Relaxed structures: Hf2TiInN

In Hf2TiInN, one Ti atom in 6 was replaced by Mo or W. All runs used one cell of 30 atoms, in which the atoms and the lattice relaxed.

Hf2TiInN (P4/mmm), relaxed in r2SCAN (our DFT code):
{"group": "P4/mmm", "cell": {"a": 4.523, "c": 4.063}, "sites": [["Hf", "2e", 0, 0.5, 0.5], ["In", "1c", 0.5, 0.5, 0], ["N", "1b", 0, 0, 0.5], ["Ti", "1a", 0, 0, 0]]}

Hf2TiInN (P4/mmm), relaxed in SOGGA (VASP):
{"group": "P4/mmm", "cell": {"a": 4.461, "c": 4.05}, "sites": [["Hf", "2e", 0, 0.5, 0.5], ["In", "1c", 0.5, 0.5, 0], ["N", "1b", 0, 0, 0.5], ["Ti", "1a", 0, 0, 0]]}

Hf2TiInN (P4/mmm), relaxed in r2SCAN+SOC (our DFT code):
{"group": "P4/mmm", "cell": {"a": 4.518, "c": 4.063}, "sites": [["Hf", "2e", 0, 0.5, 0.5], ["In", "1c", 0.5, 0.5, 0], ["N", "1b", 0, 0, 0.5], ["Ti", "1a", 0, 0, 0]]}

Mo substituting for Ti in Hf2TiInN (P4/mmm), 1 in 6, relaxed in r2SCAN (our DFT code):
{"group": "I4/mmm", "cell": {"a": 6.386, "c": 24.456}, "sites": [["Hf", "8f", 0.25, 0.25, 0.25], ["Hf", "16m", 0.2484, 0.2484, 0.0797], ["In", "4c", 0, 0.5, 0], ["In", "8g", 0, 0.5, 0.1658], ["Mo", "2a", 0, 0, 0], ["N", "4e", 0, 0, 0.0884], ["N", "4e", 0, 0, 0.2511], ["N", "4e", 0, 0, 0.4157], ["Ti", "2b", 0, 0, 0.5], ["Ti", "4e", 0, 0, 0.1684], ["Ti", "4e", 0, 0, 0.3332]]}

Mo substituting for Ti in Hf2TiInN (P4/mmm), 1 in 6, relaxed in PBEsol (our DFT code):
{"group": "I4/mmm", "cell": {"a": 6.328, "c": 24.368}, "sites": [["Hf", "8f", 0.25, 0.25, 0.25], ["Hf", "16m", 0.2487, 0.2487, 0.0802], ["In", "4c", 0, 0.5, 0], ["In", "8g", 0, 0.5, 0.1658], ["Mo", "2a", 0, 0, 0], ["N", "4e", 0, 0, 0.0873], ["N", "4e", 0, 0, 0.2506], ["N", "4e", 0, 0, 0.4158], ["Ti", "2b", 0, 0, 0.5], ["Ti", "4e", 0, 0, 0.1676], ["Ti", "4e", 0, 0, 0.333]]}

Mo substituting for Ti in Hf2TiInN (P4/mmm), 1 in 6, relaxed in SOGGA (VASP):
{"group": "I4/mmm", "cell": {"a": 6.302, "c": 24.345}, "sites": [["Hf", "8f", 0.25, 0.25, 0.25], ["Hf", "16m", 0.2487, 0.2487, 0.0803], ["In", "4c", 0, 0.5, 0], ["In", "8g", 0, 0.5, 0.1658], ["Mo", "2a", 0, 0, 0], ["N", "4e", 0, 0, 0.0872], ["N", "4e", 0, 0, 0.2506], ["N", "4e", 0, 0, 0.4159], ["Ti", "2b", 0, 0, 0.5], ["Ti", "4e", 0, 0, 0.1676], ["Ti", "4e", 0, 0, 0.333]]}

Mo substituting for Ti in Hf2TiInN (P4/mmm), 1 in 6, relaxed in r2SCAN+SOC (our DFT code):
{"group": "I4/mmm", "cell": {"a": 6.381, "c": 24.453}, "sites": [["Hf", "8f", 0.25, 0.25, 0.25], ["Hf", "16m", 0.2485, 0.2485, 0.0799], ["In", "4c", 0, 0.5, 0], ["In", "8g", 0, 0.5, 0.1658], ["Mo", "2a", 0, 0, 0], ["N", "4e", 0, 0, 0.0882], ["N", "4e", 0, 0, 0.2511], ["N", "4e", 0, 0, 0.4159], ["Ti", "2b", 0, 0, 0.5], ["Ti", "4e", 0, 0, 0.1682], ["Ti", "4e", 0, 0, 0.3333]]}

Mo substituting for Ti in Hf2TiInN (P4/mmm), 1 in 6, relaxed in HSE06 (our DFT code):
{"group": "I4/mmm", "cell": {"a": 6.404, "c": 24.28}, "sites": [["Hf", "8f", 0.25, 0.25, 0.25], ["Hf", "16m", 0.2482, 0.2482, 0.0801], ["In", "4c", 0, 0.5, 0], ["In", "8g", 0, 0.5, 0.1659], ["Mo", "2a", 0, 0, 0], ["N", "4e", 0, 0, 0.0887], ["N", "4e", 0, 0, 0.2512], ["N", "4e", 0, 0, 0.4156], ["Ti", "2b", 0, 0, 0.5], ["Ti", "4e", 0, 0, 0.1685], ["Ti", "4e", 0, 0, 0.3331]]}

W substituting for Ti in Hf2TiInN (P4/mmm), 1 in 6, relaxed in r2SCAN (our DFT code):
{"group": "I4/mmm", "cell": {"a": 6.393, "c": 24.404}, "sites": [["Hf", "8f", 0.25, 0.25, 0.25], ["Hf", "16m", 0.2487, 0.2487, 0.0794], ["In", "4c", 0, 0.5, 0], ["In", "8g", 0, 0.5, 0.1657], ["N", "4e", 0, 0, 0.0879], ["N", "4e", 0, 0, 0.2509], ["N", "4e", 0, 0, 0.4156], ["Ti", "2b", 0, 0, 0.5], ["Ti", "4e", 0, 0, 0.168], ["Ti", "4e", 0, 0, 0.3332], ["W", "2a", 0, 0, 0]]}

W substituting for Ti in Hf2TiInN (P4/mmm), 1 in 6, relaxed in PBEsol (our DFT code):
{"group": "I4/mmm", "cell": {"a": 6.338, "c": 24.309}, "sites": [["Hf", "8f", 0.25, 0.25, 0.25], ["Hf", "16m", 0.2491, 0.2491, 0.0799], ["In", "4c", 0, 0.5, 0], ["In", "8g", 0, 0.5, 0.1656], ["N", "4e", 0, 0, 0.087], ["N", "4e", 0, 0, 0.2505], ["N", "4e", 0, 0, 0.4157], ["Ti", "2b", 0, 0, 0.5], ["Ti", "4e", 0, 0, 0.1674], ["Ti", "4e", 0, 0, 0.3331], ["W", "2a", 0, 0, 0]]}

W substituting for Ti in Hf2TiInN (P4/mmm), 1 in 6, relaxed in SOGGA (VASP):
{"group": "I4/mmm", "cell": {"a": 6.311, "c": 24.298}, "sites": [["Hf", "8f", 0.25, 0.25, 0.25], ["Hf", "16m", 0.249, 0.249, 0.0798], ["In", "4c", 0, 0.5, 0], ["In", "8g", 0, 0.5, 0.1656], ["N", "4e", 0, 0, 0.087], ["N", "4e", 0, 0, 0.2505], ["N", "4e", 0, 0, 0.4157], ["Ti", "2b", 0, 0, 0.5], ["Ti", "4e", 0, 0, 0.1674], ["Ti", "4e", 0, 0, 0.3331], ["W", "2a", 0, 0, 0]]}

W substituting for Ti in Hf2TiInN (P4/mmm), 1 in 6, relaxed in r2SCAN+SOC (our DFT code):
{"group": "I4/mmm", "cell": {"a": 6.39, "c": 24.394}, "sites": [["Hf", "8f", 0.25, 0.25, 0.25], ["Hf", "16m", 0.2488, 0.2488, 0.0796], ["In", "4c", 0, 0.5, 0], ["In", "8g", 0, 0.5, 0.1657], ["N", "4e", 0, 0, 0.0877], ["N", "4e", 0, 0, 0.2509], ["N", "4e", 0, 0, 0.4158], ["Ti", "2b", 0, 0, 0.5], ["Ti", "4e", 0, 0, 0.1679], ["Ti", "4e", 0, 0, 0.3333], ["W", "2a", 0, 0, 0]]}

W substituting for Ti in Hf2TiInN (P4/mmm), 1 in 6, relaxed in HSE06 (our DFT code):
{"group": "I4/mmm", "cell": {"a": 6.416, "c": 24.214}, "sites": [["Hf", "8f", 0.25, 0.25, 0.25], ["Hf", "16m", 0.2486, 0.2486, 0.08], ["In", "4c", 0, 0.5, 0], ["In", "8g", 0, 0.5, 0.1659], ["N", "4e", 0, 0, 0.088], ["N", "4e", 0, 0, 0.2511], ["N", "4e", 0, 0, 0.4157], ["Ti", "2b", 0, 0, 0.5], ["Ti", "4e", 0, 0, 0.1681], ["Ti", "4e", 0, 0, 0.3332], ["W", "2a", 0, 0, 0]]}
